Relaxed structures: CdZnTe2

In CdZnTe2, every Zn atom was replaced by Mg, Mn or Hg. Each began in the structure of CdZnTe2, and the atoms and the lattice relaxed within its symmetry.

CdMnTe2 (P3m1), spin-polarized, not the ground state, relaxed in PBE (GPAW):
{"group": "P3m1", "cell": {"a": 4.581, "c": 7.439}, "sites": [["Cd", "1c", "2/3", "1/3", 0.5036], ["Mn", "1b", "1/3", "2/3", 0.9961], ["Te", "1b", "1/3", "2/3", 0.3631], ["Te", "1c", "2/3", "1/3", 0.8872]]}

CdMnTe2 (P3m1), held on the lattice of CdZnTe2, spin-polarized, relaxed in PBE (GPAW):
{"group": "P3m1", "cell": {"a": 4.496, "c": 7.434}, "sites": [["Cd", "1c", "2/3", "1/3", 0.5059], ["Mn", "1b", "1/3", "2/3", 0.9978], ["Te", "1b", "1/3", "2/3", 0.361], ["Te", "1c", "2/3", "1/3", 0.8854]]}
